Relaxed structures: Ga6P2As3Sb

One point defect at a time was put into Ga6P2As3Sb: As-on-P antisite (site 1 of 2); P-on-Ga antisite (site 5 of 6). The perfect cell has 36 atoms. Its lattice was held, and the atoms relaxed.

A neutral As-on-P antisite (site 1 of 2) in Ga6P2As3Sb (P3m1), 36-atom cell, relaxed in PBEsol (VASP):
{"group": "P31m", "cell": {"a": 6.909, "c": 19.787}, "sites": [["As", "1a", 0, 0, 0.5478], ["As", "1a", 0, 0, 0.874], ["As", "2b", "1/3", "2/3", 0.5462], ["As", "3c", 0, 0.6646, 0.7126], ["As", "3c", 0, 0.6675, 0.3807], ["Ga", "1a", 0, 0, 0.3386], ["Ga", "1a", 0, 0, 0.6726], ["Ga", "1a", 0, 0, 0.9974], ["Ga", "2b", "1/3", "2/3", 0.3398], ["Ga", "2b", "1/3", "2/3", 0.6704], ["Ga", "2b", "1/3", "2/3", 0.9948], ["Ga", "3c", 0, 0.6572, 0.8369], ["Ga", "3c", 0, 0.6653, 0.1506], ["Ga", "3c", 0, 0.6677, 0.5052], ["P", "2b", "1/3", "2/3", 0.8748], ["P", "3c", 0, 0.6655, 0.0324], ["Sb", "1a", 0, 0, 0.2053], ["Sb", "2b", "1/3", "2/3", 0.2066]]}

A neutral P-on-Ga antisite (site 5 of 6) in Ga6P2As3Sb (P3m1), 36-atom cell, relaxed in PBEsol (VASP):
{"group": "P31m", "cell": {"a": 6.909, "c": 19.787}, "sites": [["As", "1a", 0, 0, 0.5468], ["As", "2b", "1/3", "2/3", 0.5484], ["As", "3c", 0, 0.6665, 0.3798], ["As", "3c", 0, 0.6698, 0.7158], ["Ga", "1a", 0, 0, 0.337], ["Ga", "1a", 0, 0, 0.6713], ["Ga", "2b", "1/3", "2/3", 0.3374], ["Ga", "2b", "1/3", "2/3", 0.674], ["Ga", "2b", "1/3", "2/3", 0.9934], ["Ga", "3c", 0, 0.6653, 0.1471], ["Ga", "3c", 0, 0.6658, 0.5052], ["Ga", "3c", 0, 0.667, 0.8412], ["P", "1a", 0, 0, 0.8825], ["P", "1a", 0, 0, 0.9996], ["P", "2b", "1/3", "2/3", 0.8748], ["P", "3c", 0, 0.6553, 0.0289], ["Sb", "1a", 0, 0, 0.2022], ["Sb", "2b", "1/3", "2/3", 0.2032]]}
